Relaxed structures: AlBN2

In AlBN2, every B atom was replaced by P, Ga or In. Each began in the structure of AlBN2, and the atoms and the lattice relaxed within its symmetry.

AlBN2 (P3m1), unstable to distortion according to a learned potential, relaxed in rev-vdW-DF2 (VASP):
{"group": "P3m1", "cell": {"a": 2.799, "c": 14.411}, "sites": [["Al", "1a", 0, 0, 0.2973], ["Al", "1b", "1/3", "2/3", 0.4806], ["Al", "1b", "1/3", "2/3", 0.8196], ["B", "1a", 0, 0, 0.6523], ["B", "1a", 0, 0, 0.9901], ["B", "1b", "1/3", "2/3", 0.133], ["N", "1b", "1/3", "2/3", 0.0228], ["N", "1b", "1/3", "2/3", 0.3484], ["N", "1b", "1/3", "2/3", 0.6838], ["N", "1c", "2/3", "1/3", 0.1676], ["N", "1c", "2/3", "1/3", 0.5327], ["N", "1c", "2/3", "1/3", 0.8719]]}

AlGaN2 (P3m1), unstable to distortion according to a learned potential, relaxed in rev-vdW-DF2 (VASP):
{"group": "P3m1", "cell": {"a": 3.09, "c": 15.312}, "sites": [["Al", "1a", 0, 0, 0.3111], ["Al", "1b", "1/3", "2/3", 0.478], ["Al", "1b", "1/3", "2/3", 0.8109], ["Ga", "1a", 0, 0, 0.6396], ["Ga", "1a", 0, 0, 0.9725], ["Ga", "1b", "1/3", "2/3", 0.147], ["N", "1b", "1/3", "2/3", 0.0202], ["N", "1b", "1/3", "2/3", 0.3548], ["N", "1b", "1/3", "2/3", 0.6882], ["N", "1c", "2/3", "1/3", 0.1997], ["N", "1c", "2/3", "1/3", 0.5227], ["N", "1c", "2/3", "1/3", 0.8553]]}

AlInN2 (P3m1), unstable to distortion according to a learned potential, relaxed in rev-vdW-DF2 (VASP):
{"group": "P3m1", "cell": {"a": 3.239, "c": 16.191}, "sites": [["Al", "1a", 0, 0, 0.3164], ["Al", "1b", "1/3", "2/3", 0.4733], ["Al", "1b", "1/3", "2/3", 0.8048], ["In", "1a", 0, 0, 0.6316], ["In", "1a", 0, 0, 0.9633], ["In", "1b", "1/3", "2/3", 0.1531], ["N", "1b", "1/3", "2/3", 0.0228], ["N", "1b", "1/3", "2/3", 0.3585], ["N", "1b", "1/3", "2/3", 0.6915], ["N", "1c", "2/3", "1/3", 0.2216], ["N", "1c", "2/3", "1/3", 0.5161], ["N", "1c", "2/3", "1/3", 0.8471]]}

AlPN2 (P3m1), held on the lattice of AlBN2, relaxed in rev-vdW-DF2 (VASP):
{"group": "P3m1", "cell": {"a": 2.799, "c": 14.41}, "sites": [["Al", "1a", 0, 0, 0.3123], ["Al", "1b", "1/3", "2/3", 0.4801], ["Al", "1b", "1/3", "2/3", 0.8073], ["N", "1b", "1/3", "2/3", 0.3645], ["N", "1b", "1/3", "2/3", 0.6857], ["N", "1b", "1/3", "2/3", 0], ["N", "1c", "2/3", "1/3", 0.2254], ["N", "1c", "2/3", "1/3", 0.5364], ["N", "1c", "2/3", "1/3", 0.85], ["P", "1a", 0, 0, 0.6312], ["P", "1a", 0, 0, 0.9583], ["P", "1b", "1/3", "2/3", 0.1488]]}
